Relaxed structures: Na2TaBiSe6

In Na2TaBiSe6, every Na atom was replaced by Li or K. Each began in the structure of Na2TaBiSe6, and the atoms and the lattice relaxed within its symmetry.

Na2TaBiSe6 (R-3), unstable to distortion according to a learned potential, relaxed in PBEsol (VASP):
{"group": "R-3", "cell": {"a": 7.523, "c": 15.78}, "sites": [["Bi", "3a", 0, 0, 0], ["Na", "6c", 0, 0, 0.2664], ["Se", "18f", 0.0209, 0.7275, 0.5877], ["Ta", "3b", 0, 0, 0.5]]}

Li2TaBiSe6 (R-3), unstable to distortion according to a learned potential, relaxed in r2SCAN (GPAW):
{"group": "R-3", "cell": {"a": 6.877, "c": 17.368}, "sites": [["Bi", "3b", 0, 0, 0.5], ["Li", "6c", 0, 0, 0.1807], ["Se", "18f", 0.0124, 0.6497, 0.5876], ["Ta", "3a", 0, 0, 0]]}

K2TaBiSe6 (R3), unstable to distortion according to a learned potential, relaxed in r2SCAN (GPAW) (doubtful: the cells may differ in a second way, such as a distortion that only some of them made, so their differences needn't come from the stated change):
{"group": "R3", "cell": {"a": 7.514, "c": 18.316}, "sites": [["Bi", "3a", 0, 0, 0.2356], ["K", "3a", 0, 0, 0.0137], ["K", "3a", 0, 0, 0.5116], ["Se", "9b", 0.0596, 0.5889, 0.5203], ["Se", "9b", 0.1069, 0.3357, 0.3544], ["Ta", "3a", 0, 0, 0.7418]]}
